Hf3Nb2C5 (R-3m)

The starting structure is that of HfC (Fm-3m), with 2/5 of the Hf replaced by Nb in one ordered arrangement.

VASP relaxed the cell in LDA, with PBE PAW potentials (C, Nb_sv, Hf_pv), a 520 eV cutoff, Gaussian smearing of 0.1 eV. A copy was also relaxed with the machine-learned potential MACE-MPA-0.

Computing times, on virtual CPUs of a shared server
Method | k-points | One run
LDA (VASP) | 11×11×11 | 2.7 min on 12 CPUs
MACE-MPA-0 | n/a | under 1 s on 1 CPU
One run is the wall time to compute the 10-atom cell from scratch, at fixed geometry with those k-points, plus any analysis of its bands, orbitals and charges, which differs between methods.

The density of states is a broadened average over interpolated bands, and can be 20% or more from the value at the Fermi level itself. The formation energy's elemental references include diamond-cubic C.

The crystal is trigonal (R-3m). Its primitive cell in POSCAR format:
Hf3Nb2C5
1.0
-1.5974 -2.7668 0
-1.5974 2.7668 0
1.5974 -0.9223 -13.0364
C Nb Hf
5 2 3
Direct
0.5 0 0.5
0.1023 0.2046 0.3069
0.7008 0.4017 0.1025
0.2992 0.5983 0.8975
0.8977 0.7954 0.6931
0.1985 0.3969 0.5954
0.8015 0.6031 0.4046
0.4013 0.8026 0.2039
0 0 0
0.5987 0.1974 0.7961

Property | Method and value
Formation energy (eV/atom) | LDA gives −0.886, MACE-MPA-0 gives −0.847
Volume per atom (Å³) | LDA gives 11.52, MACE-MPA-0 gives 12.08
Bulk modulus (GPa) | MACE-MPA-0 gives 295
Density of states at E_F (states/eV per atom) | LDA gives 0.25

It has no band gap in LDA, and the states at the Fermi level are mainly Nb d, C p and Hf d.

At 0 K, MACE-MPA-0 finds no imaginary vibration in a supercell of 40 atoms.